Relaxed structures: Nb2Mo6CN7

The amount of P in Nb2Mo6CN7 was varied, by putting it in place of one N atom (site 6 of 7) in cells of 64 and 16 atoms. In each cell the atoms and the lattice relaxed.

Nb2Mo6CN7 (P3m1), relaxed in BLYP (VASP):
{"group": "P3m1", "cell": {"a": 2.937, "c": 23.1}, "sites": [["C", "1b", "1/3", "2/3", 0.5648], ["Mo", "1a", 0, 0, 0.0005], ["Mo", "1a", 0, 0, 0.125], ["Mo", "1a", 0, 0, 0.2496], ["Mo", "1a", 0, 0, 0.5014], ["Mo", "1a", 0, 0, 0.6245], ["Mo", "1a", 0, 0, 0.7495], ["N", "1b", "1/3", "2/3", 0.0656], ["N", "1b", "1/3", "2/3", 0.1842], ["N", "1b", "1/3", "2/3", 0.6857], ["N", "1c", "2/3", "1/3", 0.3118], ["N", "1c", "2/3", "1/3", 0.4369], ["N", "1c", "2/3", "1/3", 0.8127], ["N", "1c", "2/3", "1/3", 0.9377], ["Nb", "1a", 0, 0, 0.3751], ["Nb", "1a", 0, 0, 0.875]]}

P substituting for N (site 6 of 7) in Nb2Mo6CN7 (P3m1), 3.57% P, relaxed in r2SCAN (our DFT code) (doubtful: the cells may differ in a second way, such as a distortion that only some of them made, so their differences needn't come from the stated change):
{"group": "P3m1", "cell": {"a": 5.804, "c": 22.878}, "sites": [["C", "1b", "1/3", "2/3", 0.5626], ["C", "3d", 0.3346, 0.1673, 0.5633], ["Mo", "1c", "2/3", "1/3", 0.0026], ["Mo", "1c", "2/3", "1/3", 0.1262], ["Mo", "1c", "2/3", "1/3", 0.2495], ["Mo", "1c", "2/3", "1/3", 0.5], ["Mo", "1c", "2/3", "1/3", 0.623], ["Mo", "1c", "2/3", "1/3", 0.7489], ["Mo", "3d", 0.156, 0.312, 0.0031], ["Mo", "3d", 0.1566, 0.3132, 0.2497], ["Mo", "3d", 0.164, 0.328, 0.4999], ["Mo", "3d", 0.1661, 0.3321, 0.6223], ["Mo", "3d", 0.1671, 0.3342, 0.1263], ["Mo", "3d", 0.1845, 0.3691, 0.7467], ["N", "1a", 0, 0, 0.3135], ["N", "1a", 0, 0, 0.4359], ["N", "1a", 0, 0, 0.9393], ["N", "1b", "1/3", "2/3", 0.0652], ["N", "1b", "1/3", "2/3", 0.1874], ["N", "1b", "1/3", "2/3", 0.6783], ["N", "3d", 0.0001, 0.5, 0.3107], ["N", "3d", 0.0052, 0.5026, 0.8132], ["N", "3d", 0.333, 0.1665, 0.0679], ["N", "3d", 0.3332, 0.1666, 0.1845], ["N", "3d", 0.3348, 0.1674, 0.684], ["N", "3d", 0.5002, 0.0003, 0.4364], ["N", "3d", 0.5024, 0.0048, 0.9417], ["Nb", "1c", "2/3", "1/3", 0.3743], ["Nb", "1c", "2/3", "1/3", 0.8755], ["Nb", "3d", 0.1674, 0.3348, 0.3745], ["Nb", "3d", 0.172, 0.344, 0.8791], ["P", "1a", 0, 0, 0.8078]]}

P substituting for N (site 6 of 7) in Nb2Mo6CN7 (P3m1), 3.57% P, relaxed in PBEsol (our DFT code) (doubtful: the cells may differ in a second way, such as a distortion that only some of them made, so their differences needn't come from the stated change):
{"group": "P3m1", "cell": {"a": 5.761, "c": 22.757}, "sites": [["C", "1b", "1/3", "2/3", 0.5626], ["C", "3d", 0.3346, 0.1673, 0.563], ["Mo", "1c", "2/3", "1/3", 0.0028], ["Mo", "1c", "2/3", "1/3", 0.1261], ["Mo", "1c", "2/3", "1/3", 0.2493], ["Mo", "1c", "2/3", "1/3", 0.4999], ["Mo", "1c", "2/3", "1/3", 0.6233], ["Mo", "1c", "2/3", "1/3", 0.749], ["Mo", "3d", 0.1594, 0.3188, 0.0032], ["Mo", "3d", 0.1599, 0.3199, 0.2496], ["Mo", "3d", 0.166, 0.3319, 0.6225], ["Mo", "3d", 0.1662, 0.3323, 0.4997], ["Mo", "3d", 0.1671, 0.3342, 0.1264], ["Mo", "3d", 0.1827, 0.3655, 0.7464], ["N", "1a", 0, 0, 0.3126], ["N", "1a", 0, 0, 0.4362], ["N", "1a", 0, 0, 0.94], ["N", "1b", "1/3", "2/3", 0.0657], ["N", "1b", "1/3", "2/3", 0.1868], ["N", "1b", "1/3", "2/3", 0.6787], ["N", "3d", 0.0003, 0.5001, 0.3108], ["N", "3d", 0.0046, 0.5023, 0.8129], ["N", "3d", 0.333, 0.1665, 0.0675], ["N", "3d", 0.3335, 0.1667, 0.185], ["N", "3d", 0.3347, 0.1673, 0.6842], ["N", "3d", 0.5001, 0.0002, 0.4363], ["N", "3d", 0.5025, 0.005, 0.9417], ["Nb", "1c", "2/3", "1/3", 0.3742], ["Nb", "1c", "2/3", "1/3", 0.8755], ["Nb", "3d", 0.1671, 0.3342, 0.3743], ["Nb", "3d", 0.1721, 0.3442, 0.8793], ["P", "1a", 0, 0, 0.8084]]}

P substituting for N (site 6 of 7) in Nb2Mo6CN7 (P3m1), 14.3% P, relaxed in r2SCAN (our DFT code):
16
Lattice="2.9139 0 0 -1.4569 2.5235 0 0 0 23.4423" pbc="T T T"
Mo 0 0 0.257
N 0 1.682 1.739
Mo 0 0 3.074
N 0 1.682 4.409
Mo 0 0 5.899
N 1.457 0.841 7.304
Nb 0 0 8.743
N 1.457 0.841 10.152
Mo 0 0 11.609
C 0 1.682 13.046
Mo 0 0 14.406
N 0 1.682 15.771
Mo 0 0 17.246
P 1.457 0.841 18.982
Nb 0 0 20.857
N 1.457 0.841 22.322

P substituting for N (site 6 of 7) in Nb2Mo6CN7 (P3m1), 14.3% P, relaxed in PBEsol (our DFT code):
16
Lattice="2.8922 0 0 -1.4461 2.5047 0 0 0 23.3452" pbc="T T T"
Mo 0 0 0.27
N 0 1.67 1.731
Mo 0 0 3.067
N 0 1.67 4.406
Mo 0 0 5.871
N 1.446 0.835 7.27
Nb 0 0 8.701
N 1.446 0.835 10.105
Mo 0 0 11.551
C 0 1.67 12.98
Mo 0 0 14.341
N 0 1.67 15.701
Mo 0 0 17.157
P 1.446 0.835 18.907
Nb 0 0 20.787
N 1.446 0.835 22.243

P substituting for N (site 6 of 7) in Nb2Mo6CN7 (P3m1), 14.3% P, relaxed in BLYP (VASP):
16
Lattice="2.9723 0 0 -1.4862 2.5741 0 0 0 23.7508" pbc="T T T"
Mo 0 0 0.259
N 0 1.716 1.758
Mo 0 0 3.116
N 0 1.716 4.477
Mo 0 0 5.979
N 1.486 0.858 7.406
Nb 0 0 8.859
N 1.486 0.858 10.276
Mo 0 0 11.764
C 0 1.716 13.212
Mo 0 0 14.593
N 0 1.716 15.975
Mo 0 0 17.475
P 1.486 0.858 19.236
Nb 0 0 21.135
N 1.486 0.858 22.612
